Relaxed structures: Sr3Zn8Ga3

One point defect at a time was put into Sr3Zn8Ga3: Zn vacancy (9-fold site); Zn vacancy (8-fold site); Zn interstitial. The perfect cell has 28 atoms. Its lattice was held, and the atoms relaxed.

Sr3Zn8Ga3 (P-1), relaxed in r2SCAN:
{"group": "P-1", "cell": {"a": 4.467, "b": 8.389, "c": 8.493, "alpha": 67.8, "beta": 74.75, "gamma": 74.56}, "sites": [["Ga", "1g", 0, 0.5, 0.5], ["Ga", "2i", 0.3383, 0.0263, 0.2974], ["Sr", "1a", 0, 0, 0], ["Sr", "2i", 0.3027, 0.6973, 0.697], ["Zn", "2i", 0.1321, 0.5876, 0.1479], ["Zn", "2i", 0.1385, 0.138, 0.585], ["Zn", "2i", 0.3374, 0.3094, 0.0158], ["Zn", "2i", 0.4988, 0.2931, 0.7076]]}

Sr3Zn8Ga3 (P-1), relaxed in PBEsol:
{"group": "P-1", "cell": {"a": 4.437, "b": 8.304, "c": 8.404, "alpha": 67.67, "beta": 74.69, "gamma": 74.5}, "sites": [["Ga", "1g", 0, 0.5, 0.5], ["Ga", "2i", 0.3378, 0.0269, 0.298], ["Sr", "1a", 0, 0, 0], ["Sr", "2i", 0.3025, 0.6978, 0.6971], ["Zn", "2i", 0.1333, 0.586, 0.1472], ["Zn", "2i", 0.1378, 0.1397, 0.5845], ["Zn", "2i", 0.3366, 0.3097, 0.017], ["Zn", "2i", 0.4988, 0.2952, 0.7059]]}

Sr3Zn8Ga3 (P-1), relaxed in r2SCAN+rVV10:
{"group": "P-1", "cell": {"a": 4.446, "b": 8.34, "c": 8.446, "alpha": 103.85, "beta": 105.26, "gamma": 105.46}, "sites": [["Ga", "1h", 0.5, 0.5, 0.5], ["Ga", "2i", 0.3643, 0.0263, 0.7027], ["Sr", "1a", 0, 0, 0], ["Sr", "2i", 0.0003, 0.6977, 0.3028], ["Zn", "2i", 0.2055, 0.7057, 0.7066], ["Zn", "2i", 0.277, 0.1387, 0.4153], ["Zn", "2i", 0.2805, 0.413, 0.1483], ["Zn", "2i", 0.3531, 0.6904, 0.0159]]}

A neutral Zn interstitial in Sr3Zn8Ga3 (P-1), 28-atom cell, relaxed in r2SCAN:
29
Lattice="8.0863 -2.2336 0.013 2.7002 2.2336 7.7361 0 -8.9345 0" pbc="T T T"
Zn 2.422 -6.727 0.075
Zn 4.658 -2.308 0.448
Zn 4.96 -6.695 0.905
Zn 6.453 -8.598 1.959
Ga 0.944 -6.675 2.135
Zn 6.42 -4.848 2.053
Ga 0.837 -2.258 2.056
Sr 3.298 -0.094 2.278
Sr 3.247 -4.384 2.374
Zn 5.923 -2.253 2.654
Zn 8.021 -6.688 3.098
Zn 8.396 -2.258 3.16
Ga 5.208 -6.697 3.737
Zn 2.065 -2.209 4.317
Zn 2.396 -6.713 4.363
Ga 4.583 -2.221 4.703
Sr 7.168 -0.082 5.072
Sr 7.152 -4.379 5.194
Ga 9.469 -6.732 5.335
Ga 9.588 -2.201 5.43
Zn 4.011 0.384 5.405
Zn 3.985 -4.805 5.484
Zn 5.475 -6.708 6.561
Zn 5.763 -2.16 6.982
Zn 8 -6.68 7.398
Sr 2.647 -2.286 7.451
Zn 8.236 -2.303 7.478
Zn 4.878 0.075 7.732
Sr 10.492 0.054 7.738

A neutral Zn interstitial in Sr3Zn8Ga3 (P-1), 28-atom cell, relaxed in PBEsol:
29
Lattice="8.0019 -2.2185 0.0199 2.6788 2.2185 7.6508 0 -8.874 0" pbc="T T T"
Zn 2.403 -6.688 0.079
Zn 4.606 -2.285 0.446
Zn 4.899 -6.65 0.913
Zn 6.378 -8.562 1.953
Ga 0.821 -2.25 2.026
Ga 0.943 -6.626 2.116
Zn 6.335 -4.797 2.065
Sr 3.257 -0.098 2.247
Sr 3.207 -4.349 2.35
Zn 5.86 -2.238 2.621
Zn 7.919 -6.646 3.071
Zn 8.307 -2.245 3.132
Ga 5.159 -6.653 3.699
Zn 2.395 -6.666 4.313
Zn 2.046 -2.19 4.267
Ga 4.541 -2.204 4.656
Sr 7.107 -0.087 5.024
Sr 7.088 -4.344 5.15
Ga 9.372 -6.688 5.274
Zn 3.992 0.369 5.321
Zn 3.957 -4.758 5.42
Ga 9.503 -2.182 5.383
Zn 5.437 -6.663 6.481
Zn 5.712 -2.15 6.911
Zn 7.922 -6.626 7.317
Sr 2.62 -2.279 7.376
Zn 8.164 -2.287 7.41
Zn 4.824 0.073 7.638
Sr 10.394 0.06 7.653

A neutral Zn interstitial in Sr3Zn8Ga3 (P-1), 28-atom cell, relaxed in r2SCAN+rVV10:
29
Lattice="8.0386 -2.2229 0.0211 2.6921 2.2229 7.6909 0 -8.8917 0" pbc="T T T"
Zn 2.41 -6.698 0.077
Zn 4.628 -2.296 0.448
Zn 4.928 -6.662 0.91
Zn 6.413 -8.563 1.959
Ga 0.83 -2.249 2.042
Ga 0.941 -6.641 2.122
Zn 6.377 -4.819 2.056
Sr 3.277 -0.095 2.265
Sr 3.226 -4.361 2.363
Zn 5.89 -2.242 2.638
Zn 7.97 -6.657 3.089
Zn 8.349 -2.247 3.149
Ga 5.182 -6.665 3.719
Zn 2.394 -6.681 4.337
Zn 2.057 -2.197 4.292
Ga 4.563 -2.21 4.677
Sr 7.135 -0.084 5.048
Sr 7.118 -4.356 5.172
Ga 9.419 -6.7 5.311
Ga 9.54 -2.189 5.409
Zn 3.999 0.376 5.368
Zn 3.971 -4.776 5.45
Zn 5.453 -6.676 6.521
Zn 5.737 -2.15 6.945
Zn 7.96 -6.645 7.362
Sr 2.637 -2.279 7.41
Zn 8.197 -2.292 7.444
Zn 4.854 0.075 7.685
Sr 10.44 0.057 7.698
